Relaxed structures: Tl2RuCl2Br4

Films of Tl2RuCl2Br4 with (001) faces were cut to different thicknesses. Each has the bulk's composition, and bare surfaces. Indices refer to the conventional cell of the ordered crystal (C2/m). The in-plane lattice was held at the bulk's, and all atoms relaxed.

The (001) surface of Tl2RuCl2Br4 (C2/m), 5.8 Å film, spin-polarized, relaxed in r2SCAN:
9
Lattice="7.0447 0.0563 0 -3.1941 6.2793 0 0 0 16.3838" pbc="T T F"
Br 3.074 0.396 6.743
Br 4.915 3.424 6.743
Cl 1.514 3.418 6.855
Tl 6.58 0.339 7.164
Ru 3.119 2.442 8.192
Tl -0.341 4.545 9.22
Cl 4.724 1.467 9.529
Br 1.323 1.46 9.64
Br 3.164 4.488 9.64

The (001) surface of Tl2RuCl2Br4 (C2/m), 5.8 Å film, spin-polarized, relaxed in PBEsol:
9
Lattice="6.8562 0.0025 0 -3.1551 6.0871 0 0 0 16.3838" pbc="T T F"
Br 2.967 0.337 6.752
Br 4.768 3.301 6.752
Cl 1.407 3.314 6.865
Tl 6.358 0.305 7.163
Ru 3.018 2.335 8.192
Tl -0.323 4.366 9.221
Cl 4.628 1.357 9.519
Br 1.268 1.37 9.631
Br 3.069 4.334 9.631

The (001) surface of Tl2RuCl2Br4 (C2/m), 11.6 Å film, spin-polarized, relaxed in r2SCAN:
18
Lattice="7.0447 0.0563 0 -3.1941 6.2793 0 0 0 22.2059" pbc="T T F"
Cl 1.744 3.278 6.503
Br 3.274 0.257 6.888
Tl 6.7 0.266 6.872
Br 5.13 3.311 6.888
Ru 3.124 2.439 8.109
Br 1.141 1.575 9.412
Br 2.978 4.598 9.412
Tl -0.507 4.646 9.675
Cl 4.511 1.596 9.754
Tl 2.82 2.624 12.531
Cl -2.198 5.674 12.452
Br -0.666 2.673 12.794
Br 1.172 5.696 12.794
Ru -0.812 4.831 14.097
Br 2.232 0.734 15.318
Tl 5.851 0.782 15.334
Br 4.227 4.016 15.318
Cl 0.569 3.992 15.703

The (001) surface of Tl2RuCl2Br4 (C2/m), 11.6 Å film, spin-polarized, relaxed in PBEsol:
18
Lattice="6.8562 0.0025 0 -3.1551 6.0871 0 0 0 22.2059" pbc="T T F"
Cl 1.677 3.15 6.48
Tl 6.503 0.217 6.861
Br 3.189 0.178 6.985
Br 5.012 3.177 6.985
Ru 3.011 2.339 8.152
Br 1.032 1.523 9.4
Br 2.825 4.472 9.4
Cl 4.356 1.522 9.845
Tl -0.55 4.504 9.751
Cl -2.158 5.481 12.361
Tl 2.747 2.5 12.455
Br -0.627 2.532 12.806
Br 1.165 5.481 12.806
Ru -0.814 4.664 14.054
Br 2.163 0.738 15.221
Br 4.042 3.83 15.221
Tl 5.706 0.702 15.345
Cl 0.52 3.853 15.726

The (001) surface of Tl2RuCl2Br4 (C2/m), 17.5 Å film, spin-polarized, relaxed in r2SCAN:
27
Lattice="7.0447 0.0563 0 -3.1941 6.2793 0 0 0 28.028" pbc="T T F"
Cl 1.767 3.264 6.449
Br 3.297 0.243 6.848
Tl 6.722 0.253 6.817
Br 5.153 3.297 6.848
Ru 3.142 2.428 8.06
Br 1.154 1.566 9.359
Br 2.992 4.59 9.359
Cl 4.522 1.589 9.715
Tl -0.481 4.63 9.653
Cl -2.186 5.666 12.379
Tl 2.836 2.615 12.454
Br -0.65 2.661 12.758
Br 1.189 5.688 12.758
Ru -0.807 4.828 14.014
Br 2.231 0.716 15.27
Br 4.242 4.025 15.27
Tl 5.79 0.819 15.574
Cl 0.572 3.99 15.649
Cl 4.103 1.844 18.313
Tl -1.133 5.026 18.375
Br 0.426 1.811 18.669
Br 2.439 5.123 18.669
Ru 5.484 1.005 19.968
Br 3.472 0.137 21.18
Tl 1.904 3.181 21.211
Br 5.328 3.19 21.18
Cl 6.859 0.17 21.579

The (001) surface of Tl2RuCl2Br4 (C2/m), 17.5 Å film, spin-polarized, relaxed in PBEsol:
27
Lattice="6.8562 0.0025 0 -3.1551 6.0871 0 0 0 28.028" pbc="T T F"
Cl 1.674 3.152 6.481
Tl 6.496 0.221 6.865
Br 3.187 0.179 6.978
Br 5.009 3.178 6.978
Ru 3.014 2.338 8.147
Br 1.04 1.52 9.4
Br 2.831 4.466 9.4
Cl 4.364 1.517 9.835
Tl -0.535 4.495 9.763
Cl -2.153 5.478 12.317
Tl 2.752 2.497 12.418
Br -0.63 2.523 12.816
Br 1.171 5.487 12.816
Ru -0.821 4.668 14.014
Br 2.144 0.727 15.212
Br 4.044 3.852 15.212
Tl 5.618 0.755 15.61
Cl 0.512 3.858 15.711
Cl 4.006 1.735 18.193
Tl -1.106 4.842 18.265
Br 0.474 1.73 18.628
Br 2.384 4.873 18.628
Ru 5.356 0.914 19.881
Br 3.361 0.073 21.05
Br 5.184 3.073 21.05
Tl 1.874 3.031 21.163
Cl 6.696 0.1 21.547
